Relaxed structures: Ti2CN

The C and N atoms of Ti2CN were arranged in different patterns on the sites that they share. All patterns used one cell of 12 atoms with 6 of these sites, and the atoms and the lattice relaxed.

Ti2CN (Pmmm), P4/mmm order, relaxed in PBEsol (GPAW):
{"group": "Pmmm", "cell": {"a": 3.006, "b": 3.009, "c": 4.251}, "sites": [["C", "1f", 0.5, 0.5, 0], ["N", "1c", 0, 0, 0.5], ["Ti", "1a", 0, 0, 0], ["Ti", "1h", 0.5, 0.5, 0.5]]}

Ti2CN (Pmm2), relaxed in PBEsol (GPAW):
{"group": "Pmm2", "cell": {"a": 3.008, "b": 4.253, "c": 9.029}, "sites": [["C", "1b", 0, 0.5, 0.4963], ["C", "1b", 0, 0.5, 0.832], ["C", "1c", 0.5, 0, 0.3288], ["N", "1b", 0, 0.5, 0.1623], ["N", "1c", 0.5, 0, 0.6658], ["N", "1c", 0.5, 0, 0.9963], ["Ti", "1a", 0, 0, 0.165], ["Ti", "1a", 0, 0, 0.4972], ["Ti", "1a", 0, 0, 0.8298], ["Ti", "1d", 0.5, 0.5, 0.3309], ["Ti", "1d", 0.5, 0.5, 0.6637], ["Ti", "1d", 0.5, 0.5, 0.9952]]}
